Relaxed structures: GeSi6C

In GeSi6C, one Ge atom in 4 was replaced by Sb or Bi. All runs used one cell of 32 atoms, in which the atoms and the lattice relaxed.

GeSi6C (Amm2), relaxed in r2SCAN+SOC:
{"group": "Amm2", "cell": {"a": 3.668, "b": 7.4, "c": 10.434}, "sites": [["C", "2b", 0.5, 0, 0.252], ["Ge", "2b", 0.5, 0, 0.7555], ["Si", "2a", 0, 0, 0.145], ["Si", "2a", 0, 0, 0.6231], ["Si", "4d", 0, 0.2488, 0.4988], ["Si", "4e", 0.5, 0.2185, 0.3635]]}

Sb substituting for Ge in GeSi6C (Amm2), 1 in 4, relaxed in r2SCAN:
{"group": "Imm2", "cell": {"a": 7.452, "b": 14.828, "c": 10.419}, "sites": [["C", "2a", 0, 0, 0.7478], ["C", "2b", 0, 0.5, 0.7467], ["C", "4d", 0, 0.2498, 0.748], ["Ge", "2b", 0, 0.5, 0.245], ["Ge", "4d", 0, 0.2507, 0.2438], ["Sb", "2a", 0, 0, 0.2479], ["Si", "4c", 0.2046, 0.5, 0.6279], ["Si", "4c", 0.2185, 0, 0.637], ["Si", "4d", 0, 0.1245, 0.8526], ["Si", "4d", 0, 0.1342, 0.3879], ["Si", "4d", 0, 0.3735, 0.8524], ["Si", "4d", 0, 0.3751, 0.3754], ["Si", "8e", 0.2184, 0.2505, 0.6373], ["Si", "8e", 0.2454, 0.3747, 0.0041], ["Si", "8e", 0.2492, 0.3735, 0.4993]]}

Sb substituting for Ge in GeSi6C (Amm2), 1 in 4, relaxed in PBEsol:
{"group": "Imm2", "cell": {"a": 7.446, "b": 14.741, "c": 10.377}, "sites": [["C", "2a", 0, 0, 0.7491], ["C", "2b", 0, 0.5, 0.7481], ["C", "4d", 0, 0.2496, 0.7491], ["Ge", "2b", 0, 0.5, 0.2434], ["Ge", "4d", 0, 0.2506, 0.2421], ["Sb", "2a", 0, 0, 0.2471], ["Si", "4c", 0.2031, 0.5, 0.6281], ["Si", "4c", 0.2168, 0, 0.6377], ["Si", "4d", 0, 0.1246, 0.8516], ["Si", "4d", 0, 0.1346, 0.3889], ["Si", "4d", 0, 0.374, 0.851], ["Si", "4d", 0, 0.375, 0.3757], ["Si", "8e", 0.2168, 0.2504, 0.6378], ["Si", "8e", 0.2439, 0.3749, 0.004], ["Si", "8e", 0.2498, 0.1267, 0.9992]]}

Sb substituting for Ge in GeSi6C (Amm2), 1 in 4, relaxed in r2SCAN+SOC:
{"group": "Imm2", "cell": {"a": 7.45, "b": 14.829, "c": 10.418}, "sites": [["C", "2a", 0, 0, 0.7479], ["C", "2b", 0, 0.5, 0.7468], ["C", "4d", 0, 0.2498, 0.748], ["Ge", "2b", 0, 0.5, 0.245], ["Ge", "4d", 0, 0.2507, 0.2439], ["Sb", "2a", 0, 0, 0.2477], ["Si", "4c", 0.2045, 0.5, 0.6279], ["Si", "4c", 0.2185, 0, 0.637], ["Si", "4d", 0, 0.1244, 0.8526], ["Si", "4d", 0, 0.1341, 0.3878], ["Si", "4d", 0, 0.3735, 0.8524], ["Si", "4d", 0, 0.3751, 0.3754], ["Si", "8e", 0.2185, 0.2505, 0.6372], ["Si", "8e", 0.2455, 0.3747, 0.0041], ["Si", "8e", 0.2492, 0.3735, 0.4994]]}

Bi substituting for Ge in GeSi6C (Amm2), 1 in 4, relaxed in r2SCAN:
{"group": "Imm2", "cell": {"a": 7.472, "b": 14.856, "c": 10.441}, "sites": [["Bi", "2a", 0, 0, 0.247], ["C", "2a", 0, 0, 0.7479], ["C", "2b", 0, 0.5, 0.7463], ["C", "4d", 0, 0.2498, 0.7481], ["Ge", "2b", 0, 0.5, 0.2446], ["Ge", "4d", 0, 0.2501, 0.2436], ["Si", "4c", 0.1989, 0.5, 0.6247], ["Si", "4c", 0.2185, 0, 0.6371], ["Si", "4d", 0, 0.1244, 0.853], ["Si", "4d", 0, 0.1369, 0.3918], ["Si", "4d", 0, 0.3734, 0.8526], ["Si", "4d", 0, 0.3747, 0.3734], ["Si", "8e", 0.2188, 0.251, 0.6377], ["Si", "8e", 0.2446, 0.3744, 0.0053], ["Si", "8e", 0.2475, 0.3731, 0.4983]]}

Bi substituting for Ge in GeSi6C (Amm2), 1 in 4, relaxed in PBEsol:
{"group": "Imm2", "cell": {"a": 7.471, "b": 14.747, "c": 10.397}, "sites": [["Bi", "2a", 0, 0, 0.246], ["C", "2a", 0, 0, 0.7493], ["C", "2b", 0, 0.5, 0.748], ["C", "4d", 0, 0.2495, 0.7493], ["Ge", "2b", 0, 0.5, 0.2427], ["Ge", "4d", 0, 0.2496, 0.2413], ["Si", "4c", 0.1968, 0.5, 0.6247], ["Si", "4c", 0.2165, 0, 0.6382], ["Si", "4d", 0, 0.1246, 0.8519], ["Si", "4d", 0, 0.1375, 0.3935], ["Si", "4d", 0, 0.374, 0.8512], ["Si", "4d", 0, 0.3745, 0.3738], ["Si", "8e", 0.2169, 0.2508, 0.6384], ["Si", "8e", 0.2426, 0.3747, 0.0052], ["Si", "8e", 0.2486, 0.3727, 0.498]]}

Bi substituting for Ge in GeSi6C (Amm2), 1 in 4, relaxed in r2SCAN+SOC:
{"group": "Imm2", "cell": {"a": 7.471, "b": 14.855, "c": 10.438}, "sites": [["Bi", "2a", 0, 0, 0.2471], ["C", "2a", 0, 0, 0.748], ["C", "2b", 0, 0.5, 0.7464], ["C", "4d", 0, 0.2497, 0.7481], ["Ge", "2b", 0, 0.5, 0.2446], ["Ge", "4d", 0, 0.2501, 0.2436], ["Si", "4c", 0.1988, 0.5, 0.6247], ["Si", "4c", 0.2185, 0, 0.6372], ["Si", "4d", 0, 0.1244, 0.853], ["Si", "4d", 0, 0.1369, 0.3918], ["Si", "4d", 0, 0.3734, 0.8526], ["Si", "4d", 0, 0.3747, 0.3735], ["Si", "8e", 0.2187, 0.2509, 0.6377], ["Si", "8e", 0.2446, 0.3745, 0.0052], ["Si", "8e", 0.2476, 0.3731, 0.4984]]}
